Orthorhombic LaYNi10 from first principles

The starting structure is Materials Project mp-1222838.

Method
VASP relaxed the atoms and the lattice in PBE, with PBE PAW potentials (Ni_pv, Y_sv, La), a 520 eV cutoff, Gaussian smearing of 0.1 eV and 7×6×3 k-points along the computed cell's own vectors. The spins are collinear and spin–orbit coupling is left out, so no moment has an orbital part. An atom's moment is the part within a sphere round it, so the atoms' moments needn't add up to the cell's. In a test, a search of spin orders like the one below ended with antiparallel spins for three in four known antiferromagnets, and with parallel ones for seven in eight ferromagnets.

Computing times, on virtual CPUs of a shared Intel Xeon server
Method | k-points | Work | Runs | Total CPU time
PBE (VASP) | 7×6×3 | 1 cell of 12 atoms, relaxed | 6 | 15 h
A total includes any relaxation, mostly from another method's geometry, and further runs for band edges, spin states, other properties or references, whose cells and meshes can differ.

The PBE formation energy is against the pure elements, each relaxed by the same method, and has no fitted corrections. In a test on known compounds, such values lay typically 0.05 eV per atom from measured enthalpies, and over 0.18 in one case of ten. It doesn't show whether the crystal is stable against other compounds.

Results
Net spin moment of the 12-atom cell: PBE gives 3.03 μB
Formation energy: PBE gives −0.304 eV/atom
Volume: PBE gives 13.87 Å³ per atom

In PBE the state given has parallel spins, and no gap or one of under 0.1 eV. Its spins started with sizes of 1.5 μB on Ni. The crystal was first relaxed from a start with parallel spins, and two other patterns of signs were then tried at that geometry. The first state is the one given. The nearest other had no atom with a moment of 0.1 μB or more, with a net moment of 0.00 μB for this cell, and lay 6 meV per atom of Ni above it. So small a difference leaves the true order open. The relaxation kept the symmetry of the atoms and their starting spins. Any distortions of under 0.02 Å were then averaged out.

Structure
The crystal is orthorhombic, Pmmm (No. 47), with a = 3.963 Å, b = 4.919 Å, c = 8.536 Å. These and the sites are of the conventional cell, and the computed one has 12 atoms.

Element | Site | Position | Spin moment in PBE (μB)
Ni | 2r | 0, 1/2, 0.3369 | 0.30
Ni | 2q | 0, 0, 0.1709 | 0.29
Ni | 1h | 1/2, 1/2, 1/2 | 0.38
Ni | 1b | 1/2, 0, 0 | 0.36
Ni | 4v | 1/2, 0.2468, 0.2556 | 0.38
Y | 1c | 0, 0, 1/2 | −0.08
La | 1e | 0, 1/2, 0 | −0.06